Relaxed structures from a DFT study of In on Pb's site in PbTiO3 (P4mm)

They can include metastable forms and reference structures, such as a clean host or a free molecule. Learned potentials proposed many of the starting structures, and made any amorphous part.

A periodic cell (InO36Pb11Ti12, charge -1), relaxed in r2SCAN:
60
Lattice="7.6846 -3.8423 4.4826 3.8423 7.6846 -4.4826 -3.8423 7.6846 4.4826" pbc="T T T"
In 3.844 7.688 -4.469
O 3.847 5.728 -2.753
Ti 5.754 5.778 -2.335
O 2.011 2.006 -0.6
O 1.926 5.753 -0.588
O 5.783 5.768 -0.575
O 1.925 9.619 -0.587
Pb 0.006 3.818 0.099
Pb 3.837 3.829 0.088
Pb 7.707 3.846 0.111
Pb -0.002 7.688 0.084
Pb 3.839 7.684 0.1
Pb 7.689 7.683 0.083
Pb 3.838 11.536 0.085
Pb 0.003 11.556 0.101
O 0.003 5.753 1.649
O 1.956 0.005 1.734
O 5.742 0.002 1.67
O 3.847 1.938 1.677
O 7.679 1.9 1.676
O 0.003 1.951 1.726
O 1.929 3.847 1.671
O 5.777 3.845 1.683
O 9.567 3.843 1.728
O 3.842 5.769 1.678
O 7.682 5.778 1.677
O 1.908 7.684 1.667
O 5.751 7.685 1.665
O 0.003 9.613 1.654
O 3.839 9.59 1.671
O 1.933 11.527 1.684
Ti 1.91 1.911 2.146
Ti 5.761 1.921 2.127
Ti 9.621 1.936 2.133
Ti 1.923 5.756 2.12
Ti 5.768 5.764 2.123
Ti 9.621 5.756 2.136
Ti 1.923 9.612 2.119
Ti 5.757 9.599 2.14
O 5.691 -1.85 3.895
O 1.932 1.934 3.905
O 5.763 1.92 3.887
O -1.83 5.689 3.88
O 1.909 5.751 3.878
O 5.771 5.771 3.883
O 5.694 9.528 3.893
O 1.919 9.609 3.879
Pb 3.833 3.844 4.621
Pb -0.026 7.684 4.592
Pb 3.845 7.695 4.574
O 5.756 0 6.147
O 5.755 7.683 6.141
O 3.842 1.905 6.174
O 1.903 3.841 6.18
O 5.783 3.844 6.157
O 0.001 5.753 6.151
O 3.839 5.774 6.168
Ti 5.771 1.911 6.611
Ti 1.908 5.771 6.624
Ti 5.77 5.777 6.612

A periodic cell (InO36Pb11Ti12, charge +1), relaxed in r2SCAN:
60
Lattice="7.6846 -3.8423 4.4826 3.8423 7.6846 -4.4826 -3.8423 7.6846 4.4826" pbc="T T T"
In 3.832 7.67 -4.182
O 3.831 5.796 -2.792
Ti 5.759 5.755 -2.292
O 1.551 1.548 -0.646
O 1.917 9.605 -0.552
O 1.901 5.779 -0.529
O 5.736 5.756 -0.535
Pb -0.026 3.81 0.12
Pb 7.766 3.827 0.09
Pb 3.872 3.872 0.137
Pb 0.013 7.7 0.072
Pb 3.841 7.712 0.138
Pb 7.689 7.688 0.08
Pb 3.809 11.502 0.117
Pb -0.038 11.556 0.144
O 7.723 1.943 1.645
O 7.721 5.73 1.64
O 1.848 -0.022 1.676
O 5.816 -0.033 1.687
O -0.015 1.868 1.664
O 3.818 1.876 1.679
O 1.892 3.823 1.694
O 5.744 3.837 1.667
O 9.665 3.84 1.675
O -0.037 5.794 1.746
O 3.846 5.756 1.691
O 1.937 7.704 1.705
O 5.817 7.724 1.71
O 3.871 9.66 1.738
O 1.879 11.541 1.694
O -0.033 9.575 1.779
Ti 1.906 1.909 2.147
Ti 5.788 1.903 2.089
Ti 1.886 5.78 2.126
Ti 5.789 5.779 2.101
Ti 5.848 9.691 2.063
Ti 9.606 1.908 2.2
Ti 9.604 5.772 2.175
Ti 1.899 9.606 2.179
O 6.11 -2.253 3.799
O 5.81 1.897 3.84
O -2.271 6.1 3.822
O 6.157 9.981 3.796
O 1.892 1.89 3.901
O 1.923 5.815 3.881
O 5.819 5.772 3.855
O 1.918 9.594 3.935
Pb 3.875 3.858 4.371
Pb 3.82 7.671 4.545
Pb -0.049 7.658 4.593
O 3.856 1.933 5.946
O 5.734 3.846 5.987
O 1.939 3.855 5.951
O 3.854 5.754 5.96
O 5.754 0.007 6.198
O -0.002 5.752 6.218
O 5.753 7.676 6.231
Ti 1.994 5.703 6.547
Ti 5.702 1.994 6.569
Ti 5.701 5.693 6.591

A periodic cell (InO36Pb11Ti12, atomic moments summing to 0.7 μB), relaxed in r2SCAN:
60
Lattice="7.6846 -3.8423 4.4826 3.8423 7.6846 -4.4826 -3.8423 7.6846 4.4826" pbc="T T T"
In 3.838 7.685 -4.123
O 3.844 5.788 -2.822
Ti 5.775 5.761 -2.344
O 1.908 1.909 -0.581
O 1.922 5.77 -0.593
O 5.763 5.768 -0.587
O 1.92 9.612 -0.595
Pb -0.01 3.832 0.089
Pb 3.843 3.849 0.088
Pb 7.711 3.846 0.083
Pb -0.008 7.692 0.093
Pb 3.844 7.699 0.103
Pb 7.685 7.696 0.091
Pb -0.011 11.547 0.093
Pb 3.839 11.532 0.097
O 1.895 0.006 1.663
O 5.769 0 1.679
O -0.003 1.902 1.657
O 3.839 1.917 1.675
O 7.691 1.93 1.67
O 1.913 3.848 1.675
O 5.756 3.846 1.669
O 9.627 3.845 1.66
O -0.008 5.768 1.681
O 3.839 5.766 1.672
O 7.69 5.756 1.669
O 1.919 7.695 1.676
O 5.767 7.697 1.676
O -0.005 9.606 1.686
O 3.844 9.615 1.685
O 1.911 11.538 1.686
Ti 1.929 1.938 2.123
Ti 5.767 1.922 2.12
Ti 9.598 1.912 2.134
Ti 1.911 5.774 2.125
Ti 5.763 5.769 2.119
Ti 9.595 5.781 2.13
Ti 1.915 9.611 2.139
Ti 5.776 9.626 2.141
O 5.793 -1.934 3.899
O 1.927 1.931 3.881
O 5.765 1.924 3.876
O -1.931 5.788 3.901
O 1.921 5.772 3.882
O 5.772 5.769 3.876
O 1.922 9.609 3.896
O 5.793 9.631 3.898
Pb 3.843 3.848 4.57
Pb -0.02 7.679 4.57
Pb 3.838 7.678 4.571
O 3.843 1.917 6.134
O 5.765 3.848 6.143
O 1.911 3.852 6.136
O 3.845 5.775 6.137
O 5.762 0.007 6.167
O 0 5.771 6.171
O 5.765 7.687 6.168
Ti 5.754 1.942 6.627
Ti 1.938 5.761 6.625
Ti 5.756 5.754 6.628

A periodic cell (InO36Pb11Ti12, charge +1), relaxed in r2SCAN:
60
Lattice="7.6846 -3.8423 4.4826 3.8423 7.6846 -4.4826 -3.8423 7.6846 4.4826" pbc="T T T"
In 3.834 7.638 -4.153
O 3.812 5.791 -2.754
Ti 5.744 5.761 -2.269
O 1.51 1.537 -0.632
O 1.902 9.621 -0.55
O 1.873 5.784 -0.503
O 5.73 5.764 -0.512
Pb -0.054 3.814 0.118
Pb 7.765 3.841 0.096
Pb -0.007 7.712 0.091
Pb 7.685 7.686 0.09
Pb 3.788 11.508 0.124
Pb 3.851 3.881 0.153
Pb 3.831 7.731 0.157
Pb -0.052 11.554 0.168
O 1.831 -0.021 1.699
O 5.781 -0.019 1.673
O -0.035 1.866 1.661
O 3.795 1.882 1.688
O 7.705 1.95 1.659
O 1.867 3.83 1.703
O 5.723 3.845 1.685
O 9.648 3.843 1.683
O 7.701 5.736 1.655
O 3.828 5.762 1.702
O 1.92 7.717 1.715
O 5.794 7.738 1.735
O 1.864 11.549 1.709
O -0.062 5.803 1.759
O -0.053 9.584 1.791
O 3.856 9.671 1.756
Ti 5.773 1.92 2.097
Ti 1.862 5.792 2.126
Ti 5.772 5.795 2.115
Ti 5.841 9.714 2.072
Ti 1.884 1.918 2.155
Ti 9.584 1.91 2.226
Ti 9.588 5.777 2.175
Ti 1.881 9.615 2.193
O 5.999 -2.168 3.821
O 5.793 1.902 3.848
O -2.298 6.092 3.832
O 6.174 10.032 3.802
O 1.852 1.911 3.909
O 1.911 5.833 3.882
O 5.795 5.781 3.87
O 1.895 9.592 3.949
Pb 3.846 3.877 4.385
Pb -0.063 7.675 4.596
Pb 3.797 7.676 4.562
O 3.834 1.946 5.945
O 1.917 3.873 5.965
O 5.71 3.854 5.999
O 3.828 5.766 5.983
O 5.734 0.015 6.203
O -0.026 5.766 6.217
O 5.733 7.682 6.263
Ti 5.678 2.002 6.578
Ti 1.954 5.728 6.559
Ti 5.67 5.695 6.609

A periodic cell (InO69Pb22Ti23, charge -1), relaxed in r2SCAN:
115
Lattice="-11.5269 3.8423 0 0 -11.5269 4.4826 -3.8423 7.6846 8.9651" pbc="T T T"
In -11.528 3.847 0.054
O -3.843 -1.938 1.696
O -9.593 -0.005 1.699
O -5.751 -0.002 1.696
O -1.954 -0.002 1.747
O -11.524 1.889 1.748
O -7.679 1.908 1.699
O -3.847 1.934 1.696
O -9.571 3.843 1.75
Ti -9.603 -1.917 2.143
Ti -5.755 -1.921 2.14
Ti -5.762 1.921 2.145
Ti -1.907 -1.91 2.16
Ti -9.615 1.933 2.161
Ti -1.91 1.91 2.159
O -5.777 -5.759 3.9
O -1.921 -5.766 3.902
O -9.532 -5.69 3.903
O -9.607 -1.924 3.902
O -5.751 -1.914 3.9
O -1.924 -1.926 3.923
O -9.602 1.915 3.923
O -5.762 1.916 3.905
O -1.921 1.919 3.922
O -9.606 5.762 3.924
Pb -7.718 -7.685 4.618
Pb -3.846 -7.691 4.594
Pb -11.528 -3.876 4.612
Pb -7.692 -3.849 4.59
Pb -3.845 -3.844 4.598
Pb -11.53 -0.005 4.59
Pb -7.682 -0.001 4.592
Pb -3.835 0.004 4.588
Pb -11.527 3.843 4.595
Pb -7.687 3.84 4.586
Pb -3.841 3.85 4.593
O -5.772 -7.682 6.183
O -1.933 -7.682 6.179
O -3.844 -5.758 6.173
O -11.528 -5.731 6.229
O -7.68 -5.747 6.184
O -9.595 -3.837 6.179
O -5.758 -3.837 6.176
O -1.922 -3.843 6.169
O -11.527 -1.924 6.173
O -7.682 -1.911 6.173
O -3.84 -1.918 6.168
O -9.607 -0.002 6.164
O -5.759 0.003 6.169
O -11.529 1.918 6.171
O -7.684 1.915 6.171
O -3.84 1.926 6.172
O -13.447 3.844 6.175
O -9.604 3.837 6.171
O -5.766 3.837 6.159
O -11.525 5.763 6.175
O -7.687 5.758 6.157
O -13.442 7.681 6.159
Ti -9.617 -5.775 6.644
Ti -5.765 -5.761 6.627
Ti -1.922 -5.768 6.623
Ti -9.605 -1.924 6.621
Ti -5.761 -1.917 6.62
Ti -1.921 -1.922 6.624
Ti -9.607 1.917 6.621
Ti -5.761 1.923 6.623
Ti -13.447 5.767 6.628
Ti -9.601 5.761 6.625
Ti -5.768 5.758 6.638
O -5.764 -5.764 8.386
O -13.448 -1.925 8.382
O -9.605 -1.924 8.379
O -5.763 -1.917 8.378
O -13.448 1.92 8.381
O -9.611 1.912 8.377
O -5.763 1.925 8.381
O -5.834 5.688 8.387
O -13.446 5.77 8.384
O -9.593 5.755 8.38
O -13.369 9.534 8.385
Pb -11.525 -3.849 9.068
Pb -7.679 -3.844 9.072
Pb -3.845 -3.842 9.112
Pb -11.537 -0.002 9.07
Pb -7.69 0.004 9.074
Pb -3.843 0.004 9.076
Pb -11.523 3.846 9.075
Pb -7.675 3.848 9.074
Pb -3.841 3.878 9.097
Pb -11.525 7.694 9.075
Pb -7.65 7.686 9.097
O -11.522 -1.925 10.637
O -7.689 -1.914 10.639
O -5.768 0.003 10.638
O -11.527 1.925 10.637
O -13.444 3.846 10.638
O -3.841 -5.781 10.66
O -9.6 -3.845 10.653
O -5.784 -3.842 10.66
O -3.843 -1.9 10.658
O -13.428 0.001 10.654
O -9.614 0 10.651
O -7.691 1.912 10.66
O -3.843 1.919 10.658
O -9.611 3.839 10.657
O -5.773 3.835 10.663
O -11.522 5.758 10.658
Ti -13.44 -1.925 11.119
Ti -9.607 -1.922 11.105
Ti -5.771 -1.914 11.119
Ti -13.444 1.929 11.12
Ti -9.611 1.921 11.108
Ti -5.766 1.922 11.108
O -9.609 -1.923 12.861
O -5.838 -1.851 12.869

A periodic cell (InO69Pb22Ti23, charge +1), relaxed in r2SCAN:
115
Lattice="-11.5269 3.8423 0 0 -11.5269 4.4826 -3.8423 7.6846 8.9651" pbc="T T T"
In -11.525 3.838 0.314
O -3.815 -1.885 1.682
O -9.617 0.029 1.678
O -5.784 0.006 1.674
O -1.852 0.004 1.683
O -3.809 1.898 1.668
O -11.52 1.976 1.693
O -7.702 1.958 1.661
O -9.667 3.843 1.667
Ti -9.614 -1.928 2.142
Ti -5.754 -1.913 2.122
Ti -5.761 1.928 2.1
Ti -1.911 -1.918 2.181
Ti -9.594 1.93 2.172
Ti -1.908 1.929 2.161
O -9.968 -6.13 3.814
O -5.726 -5.786 3.913
O -1.909 -5.74 3.903
O -9.599 -1.898 3.895
O -5.774 -1.928 3.88
O -1.916 -1.915 3.935
O -9.576 1.935 3.926
O -5.765 1.952 3.857
O -1.911 1.951 3.917
O -9.581 5.773 3.912
Pb -7.748 -7.695 4.554
Pb -3.861 -7.66 4.582
Pb -11.515 -3.895 4.557
Pb -7.653 -3.802 4.583
Pb -3.823 -3.832 4.588
Pb -11.502 0.008 4.592
Pb -7.671 0.037 4.584
Pb -3.838 0.025 4.607
Pb -3.842 3.828 4.568
Pb -11.503 3.878 4.62
Pb -7.651 3.887 4.643
O -5.738 -7.691 6.112
O -1.886 -7.712 6.117
O -7.709 -5.8 6.113
O -3.831 -5.779 6.145
O -9.612 -3.869 6.128
O -5.775 -3.846 6.139
O -11.506 -1.922 6.135
O -7.685 -1.938 6.12
O -11.518 -5.817 6.152
O -1.907 -3.84 6.171
O -3.841 -1.918 6.177
O -9.585 0.009 6.185
O -5.768 0.017 6.163
O -11.501 1.937 6.177
O -7.665 1.949 6.187
O -3.842 1.921 6.188
O -13.443 3.861 6.169
O -9.586 3.869 6.208
O -5.726 3.885 6.248
O -11.523 5.785 6.204
O -13.473 7.722 6.243
O -7.647 5.814 6.268
Ti -9.602 -5.762 6.638
Ti -5.776 -5.778 6.566
Ti -1.889 -5.772 6.576
Ti -9.602 -1.92 6.596
Ti -5.764 -1.897 6.597
Ti -1.896 -1.9 6.605
Ti -9.586 1.935 6.639
Ti -5.676 5.852 6.587
Ti -5.755 1.949 6.659
Ti -13.444 5.787 6.651
Ti -9.588 5.783 6.673
O -5.801 -5.799 8.32
O -13.401 -1.961 8.33
O -5.801 -1.892 8.35
O -5.379 6.144 8.319
O -13.799 9.96 8.312
O -9.599 -1.937 8.356
O -9.579 1.945 8.402
O -5.768 1.907 8.415
O -13.406 1.953 8.361
O -13.439 5.749 8.41
O -9.632 5.787 8.43
Pb -3.833 -3.84 8.866
Pb -3.838 0.031 9.047
Pb -11.538 -3.811 9.126
Pb -7.708 -3.833 9.059
Pb -11.487 -0.014 9.051
Pb -7.655 -0.029 9.112
Pb -11.551 3.816 9.102
Pb -7.712 3.797 9.107
Pb -3.833 3.896 9.086
Pb -11.501 7.645 9.09
Pb -7.616 7.689 9.068
O -3.836 -5.732 10.454
O -5.729 -3.839 10.457
O -3.839 -1.941 10.455
O -13.465 -0.002 10.45
O -11.529 5.768 10.646
O -9.616 -3.829 10.68
O -7.651 -1.953 10.726
O -11.549 -1.884 10.724
O -9.573 -0.007 10.668
O -5.731 -0.025 10.719
O -11.545 1.89 10.728
O -7.67 1.936 10.653
O -3.837 1.936 10.654
O -13.469 3.815 10.721
O -9.589 3.837 10.656
O -5.741 3.871 10.652
Ti -13.518 1.846 11.047
Ti -5.689 -1.99 11.057
Ti -9.596 -1.923 11.149
Ti -13.513 -1.848 11.061
Ti -9.613 1.906 11.121
Ti -5.745 1.915 11.114
O -5.412 -2.273 12.793
O -9.594 -1.924 12.9

A periodic cell (InO69Pb22Ti23, atomic moments summing to 0.8 μB), relaxed in r2SCAN:
115
Lattice="-11.5269 3.8423 0 0 -11.5269 4.4826 -3.8423 7.6846 8.9651" pbc="T T T"
In -11.528 3.844 0.358
O -3.839 -1.911 1.685
O -9.612 0.005 1.686
O -5.767 0.005 1.682
O -1.894 0 1.662
O -11.526 1.949 1.664
O -7.687 1.931 1.685
O -3.837 1.914 1.687
O -9.63 3.843 1.662
Ti -9.609 -1.922 2.14
Ti -5.765 -1.913 2.133
Ti -1.929 -1.929 2.133
Ti -9.595 1.914 2.133
Ti -5.762 1.923 2.137
Ti -1.928 1.931 2.135
O -9.611 -5.77 3.912
O -5.759 -5.765 3.899
O -1.92 -5.767 3.897
O -9.604 -1.921 3.896
O -5.766 -1.918 3.891
O -1.922 -1.921 3.888
O -9.603 1.921 3.888
O -5.764 1.923 3.895
O -1.918 1.924 3.891
O -9.601 5.763 3.89
Pb -7.705 -7.685 4.574
Pb -3.845 -7.685 4.584
Pb -11.525 -3.864 4.574
Pb -7.682 -3.84 4.584
Pb -3.843 -3.841 4.586
Pb -11.524 -0.002 4.585
Pb -7.683 0.005 4.588
Pb -3.843 0.009 4.591
Pb -11.522 3.849 4.593
Pb -7.674 3.852 4.599
Pb -3.84 3.852 4.595
O -11.525 -5.789 6.147
O -5.757 -7.688 6.159
O -1.91 -7.691 6.163
O -7.685 -5.771 6.164
O -3.837 -5.766 6.159
O -9.608 -3.845 6.165
O -5.762 -3.845 6.161
O -1.918 -3.842 6.16
O -11.522 -1.919 6.159
O -7.685 -1.921 6.161
O -3.842 -1.919 6.16
O -9.604 0.001 6.165
O -5.762 0.002 6.164
O -11.524 1.924 6.161
O -7.683 1.924 6.17
O -3.842 1.923 6.172
O -13.446 3.846 6.164
O -9.604 3.844 6.168
O -5.761 3.848 6.179
O -11.526 5.766 6.17
O -7.681 5.767 6.18
O -13.447 7.69 6.179
Ti -9.592 -5.753 6.618
Ti -5.758 -5.77 6.613
Ti -1.912 -5.762 6.61
Ti -9.605 -1.919 6.619
Ti -5.762 -1.92 6.614
Ti -1.918 -1.919 6.613
Ti -9.604 1.921 6.622
Ti -5.762 1.925 6.628
Ti -13.448 5.768 6.627
Ti -9.603 5.766 6.626
Ti -5.75 5.779 6.638
O -5.763 -5.769 8.37
O -13.441 -1.922 8.366
O -9.605 -1.921 8.377
O -5.765 -1.921 8.37
O -13.444 1.923 8.369
O -9.604 1.925 8.38
O -5.766 1.923 8.385
O -13.444 5.764 8.384
O -9.605 5.765 8.383
O -5.753 5.774 8.394
O -13.452 9.615 8.392
Pb -11.53 -3.831 9.082
Pb -7.68 -3.839 9.075
Pb -3.84 -3.84 9.07
Pb -11.528 0.003 9.075
Pb -7.679 -0.006 9.083
Pb -3.841 -0.002 9.075
Pb -11.535 3.836 9.081
Pb -7.688 3.84 9.072
Pb -3.842 3.86 9.062
Pb -11.524 7.683 9.069
Pb -7.665 7.687 9.059
O -3.841 -5.766 10.636
O -5.768 -3.842 10.634
O -3.842 -1.913 10.635
O -13.44 0.002 10.636
O -11.53 5.769 10.649
O -9.606 -3.841 10.654
O -11.528 -1.917 10.66
O -7.681 -1.922 10.661
O -9.602 0.001 10.655
O -5.761 -0.003 10.661
O -11.53 1.922 10.663
O -7.683 1.926 10.653
O -3.842 1.922 10.651
O -13.449 3.841 10.661
O -9.604 3.845 10.651
O -5.755 3.847 10.652
Ti -13.456 -1.906 11.118
Ti -9.603 -1.919 11.108
Ti -5.749 -1.932 11.118
Ti -13.459 1.912 11.12
Ti -9.607 1.922 11.106
Ti -5.76 1.918 11.105
O -9.606 -1.921 12.866
O -5.753 -1.933 12.874

A periodic cell (InO36Pb11Ti12, charge +1), relaxed in HSE06:
60
Lattice="7.6846 -3.8423 4.4826 3.8423 7.6846 -4.4826 -3.8423 7.6846 4.4826" pbc="T T T"
In 3.831 7.666 -4.144
O 3.829 5.801 -2.797
Ti 5.765 5.754 -2.293
O 1.553 1.549 -0.673
O 1.903 5.78 -0.574
O 5.734 5.761 -0.576
O 1.918 9.604 -0.598
Pb 7.762 3.829 0.117
Pb 0.006 7.706 0.116
Pb 7.689 7.691 0.122
Pb -0.027 3.815 0.153
Pb 3.878 3.867 0.182
Pb 3.846 7.719 0.186
Pb 3.816 11.508 0.163
Pb -0.038 11.552 0.182
O 7.72 1.947 1.645
O 7.719 5.725 1.641
O 1.841 -0.022 1.664
O 5.817 -0.038 1.687
O -0.015 1.862 1.653
O 3.818 1.872 1.674
O 1.887 3.827 1.687
O 5.749 3.832 1.662
O 9.671 3.836 1.663
O -0.04 5.797 1.742
O 3.846 5.76 1.681
O 1.937 7.708 1.694
O 5.818 7.723 1.711
O 3.873 9.663 1.739
O 1.875 11.543 1.692
O -0.039 9.575 1.776
Ti 1.911 1.914 2.143
Ti 5.786 1.898 2.096
Ti 1.886 5.786 2.13
Ti 5.787 5.777 2.106
Ti 5.851 9.692 2.074
Ti 9.601 1.899 2.19
Ti 9.601 5.774 2.167
Ti 1.895 9.606 2.179
O 6.108 -2.249 3.768
O 5.808 1.899 3.808
O 1.924 5.813 3.844
O 5.815 5.771 3.82
O -2.268 6.095 3.796
O 6.157 9.982 3.767
O 1.893 1.893 3.859
O 1.919 9.592 3.895
Pb 3.872 3.86 4.395
Pb -0.041 7.66 4.628
Pb 3.818 7.669 4.59
O 3.856 1.937 5.949
O 5.729 3.842 5.986
O 1.947 3.852 5.953
O 3.856 5.748 5.962
O 5.756 0.009 6.2
O 0.003 5.759 6.219
O 5.755 7.666 6.237
Ti 5.699 1.999 6.583
Ti 2 5.698 6.554
Ti 5.698 5.682 6.604

A periodic cell (InO36Pb11Ti12, net moment 1 μB), relaxed in HSE06:
60
Lattice="7.6846 -3.8423 4.4826 3.8423 7.6846 -4.4826 -3.8423 7.6846 4.4826" pbc="T T T"
In 3.835 7.687 -4.098
O 3.84 5.792 -2.821
Ti 5.779 5.754 -2.348
O 1.918 1.918 -0.613
O 1.92 5.767 -0.63
O 5.765 5.768 -0.629
O 1.922 9.615 -0.632
Pb -0.015 3.828 0.121
Pb 3.85 3.848 0.133
Pb 7.713 3.841 0.118
Pb -0.011 7.698 0.129
Pb 3.843 7.702 0.15
Pb 7.686 7.709 0.132
Pb -0.011 11.549 0.126
Pb 3.849 11.532 0.142
O 1.888 0.002 1.659
O 5.769 0.002 1.676
O -0.004 1.898 1.656
O 3.837 1.914 1.668
O 7.688 1.931 1.67
O 1.908 3.845 1.668
O 5.759 3.845 1.662
O 9.631 3.847 1.657
O -0.006 5.77 1.678
O 3.838 5.767 1.664
O 7.687 5.757 1.666
O 1.917 7.691 1.672
O 5.767 7.692 1.673
O -0.004 9.608 1.685
O 3.844 9.614 1.682
O 1.909 11.534 1.68
Ti 1.934 1.939 2.123
Ti 5.763 1.924 2.124
Ti 9.59 1.912 2.135
Ti 1.913 5.771 2.129
Ti 5.759 5.764 2.125
Ti 9.59 5.785 2.134
Ti 1.917 9.607 2.139
Ti 5.778 9.623 2.146
O 1.924 1.929 3.84
O 5.768 1.925 3.841
O 1.921 5.772 3.846
O 5.769 5.77 3.842
O 5.78 -1.923 3.863
O -1.921 5.778 3.866
O 1.921 9.606 3.857
O 5.784 9.619 3.861
Pb 3.843 3.848 4.606
Pb -0.02 7.681 4.608
Pb 3.835 7.677 4.612
O 3.845 1.92 6.137
O 5.768 3.849 6.144
O 1.916 3.85 6.14
O 3.847 5.774 6.138
O 5.766 0.006 6.166
O 0.001 5.775 6.17
O 5.769 7.69 6.168
Ti 5.755 1.943 6.633
Ti 1.941 5.762 6.63
Ti 5.758 5.756 6.638

A periodic cell (InO36Pb11Ti12, charge -1), relaxed in HSE06:
60
Lattice="7.6846 -3.8423 4.4826 3.8423 7.6846 -4.4826 -3.8423 7.6846 4.4826" pbc="T T T"
In 3.843 7.688 -4.433
O 3.846 5.728 -2.756
Ti 5.754 5.778 -2.331
O 2.01 2.005 -0.632
O 1.926 5.752 -0.619
O 5.783 5.765 -0.612
O 1.924 9.618 -0.619
Pb 0.004 3.819 0.135
Pb 3.837 3.83 0.119
Pb 7.707 3.847 0.146
Pb -0.004 7.687 0.121
Pb 3.84 7.683 0.133
Pb 7.689 7.683 0.119
Pb 3.839 11.536 0.117
Pb 0 11.557 0.137
O 0.002 5.754 1.646
O 1.958 0.005 1.728
O 5.743 0.002 1.666
O 3.847 1.938 1.671
O 7.679 1.901 1.673
O 0.002 1.951 1.722
O 1.93 3.847 1.665
O 5.778 3.845 1.679
O 9.567 3.844 1.725
O 3.842 5.768 1.673
O 7.682 5.778 1.675
O 1.909 7.684 1.661
O 5.753 7.685 1.662
O 0.002 9.614 1.65
O 3.839 9.589 1.666
O 1.934 11.527 1.677
Ti 5.761 1.921 2.134
Ti 9.622 1.937 2.142
Ti 1.923 5.755 2.125
Ti 5.768 5.764 2.129
Ti 9.622 5.757 2.145
Ti 1.922 9.612 2.124
Ti 5.758 9.599 2.147
Ti 1.91 1.911 2.15
O -1.83 5.688 3.849
O 1.91 5.749 3.842
O 5.771 5.771 3.849
O 1.919 9.608 3.843
O 5.691 -1.85 3.861
O 1.933 1.933 3.869
O 5.761 1.919 3.853
O 5.693 9.528 3.859
Pb -0.025 7.683 4.626
Pb 3.845 7.695 4.61
Pb 3.833 3.845 4.656
O 5.757 0.001 6.144
O 0.001 5.752 6.146
O 5.755 7.684 6.139
O 3.842 1.906 6.172
O 1.904 3.841 6.176
O 5.783 3.845 6.155
O 3.839 5.774 6.167
Ti 5.772 1.913 6.62
Ti 1.908 5.771 6.631
Ti 5.77 5.778 6.621

A periodic cell (InO36Pb11Ti12, charge +1), relaxed in DD-RSH-CAM:
60
Lattice="7.6846 -3.8423 4.4826 3.8423 7.6846 -4.4826 -3.8423 7.6846 4.4826" pbc="T T T"
In 3.833 7.663 -4.128
O 3.828 5.799 -2.816
Ti 5.76 5.754 -2.3
O 1.558 1.552 -0.681
O 1.906 5.786 -0.593
O 5.733 5.763 -0.594
O 1.922 9.6 -0.618
Pb 7.758 3.83 0.134
Pb 0.008 7.704 0.125
Pb 7.683 7.699 0.14
Pb -0.021 3.826 0.168
Pb 3.877 3.878 0.186
Pb 3.845 7.719 0.186
Pb -0.034 11.543 0.196
Pb 3.819 11.498 0.174
O 1.84 -0.023 1.65
O -0.014 1.862 1.635
O 9.672 3.836 1.642
O 7.72 5.727 1.648
O 5.818 -0.037 1.685
O 3.817 1.875 1.673
O 7.719 1.946 1.654
O 1.891 3.827 1.691
O 5.743 3.833 1.658
O -0.037 5.803 1.74
O 3.848 5.762 1.679
O 1.939 7.708 1.698
O 5.817 7.725 1.708
O 3.875 9.663 1.737
O 1.876 11.54 1.699
O -0.038 9.57 1.77
Ti 1.907 1.912 2.134
Ti 5.785 1.899 2.098
Ti 1.887 5.787 2.131
Ti 5.788 5.778 2.105
Ti 5.854 9.694 2.083
Ti 9.602 1.901 2.186
Ti 9.605 5.772 2.159
Ti 1.894 9.603 2.183
O 6.101 -2.243 3.763
O 1.898 1.896 3.839
O 5.798 1.905 3.797
O 1.932 5.809 3.833
O 5.805 5.762 3.806
O -2.262 6.092 3.786
O 6.155 9.982 3.762
O 1.917 9.588 3.886
Pb 3.871 3.858 4.414
Pb -0.04 7.657 4.645
Pb 3.817 7.663 4.611
O 3.856 1.938 5.964
O 5.73 3.843 5.998
O 1.944 3.852 5.967
O 3.854 5.747 5.976
O 5.756 0.009 6.197
O 0 5.753 6.218
O 5.754 7.668 6.236
Ti 5.701 2 6.586
Ti 1.998 5.697 6.563
Ti 5.697 5.682 6.608

A periodic cell (InO36Pb11Ti12, net moment 1 μB), relaxed in DD-RSH-CAM:
60
Lattice="7.6846 -3.8423 4.4826 3.8423 7.6846 -4.4826 -3.8423 7.6846 4.4826" pbc="T T T"
In 3.837 7.687 -4.066
O 3.84 5.79 -2.824
Ti 5.778 5.754 -2.349
O 1.924 1.924 -0.626
O 1.918 5.766 -0.644
O 5.766 5.766 -0.644
O 1.92 9.615 -0.647
Pb -0.012 3.831 0.136
Pb 7.712 3.845 0.131
Pb 3.85 3.853 0.137
Pb -0.01 7.695 0.146
Pb 7.681 7.705 0.144
Pb -0.011 11.549 0.141
Pb 3.85 11.53 0.149
Pb 3.844 7.7 0.154
O 1.893 0.003 1.656
O 5.769 0.003 1.674
O -0.003 1.901 1.654
O 3.837 1.917 1.668
O 7.688 1.932 1.671
O 1.913 3.845 1.669
O 5.756 3.845 1.663
O 9.628 3.847 1.655
O -0.005 5.771 1.678
O 3.839 5.767 1.665
O 7.688 5.758 1.67
O 1.922 7.692 1.673
O 5.765 7.692 1.672
O -0.004 9.606 1.682
O 3.843 9.614 1.679
O 1.912 11.535 1.679
Ti 1.933 1.939 2.121
Ti 5.763 1.924 2.123
Ti 9.591 1.911 2.135
Ti 1.912 5.771 2.126
Ti 5.761 5.765 2.123
Ti 9.591 5.785 2.132
Ti 1.915 9.609 2.138
Ti 5.775 9.621 2.148
O 1.928 1.931 3.826
O 5.765 1.926 3.828
O 1.924 5.771 3.831
O 5.766 5.767 3.827
O 1.921 9.607 3.843
O 5.776 9.613 3.85
O 5.775 -1.915 3.851
O -1.916 5.772 3.853
Pb 3.844 3.85 4.629
Pb -0.019 7.68 4.617
Pb 3.833 7.675 4.625
O 3.845 1.918 6.144
O 1.914 3.85 6.146
O 3.846 5.776 6.146
O 5.765 0.005 6.163
O 5.767 3.849 6.15
O -0.001 5.772 6.166
O 5.767 7.691 6.166
Ti 5.759 1.94 6.634
Ti 1.937 5.764 6.631
Ti 5.76 5.758 6.638
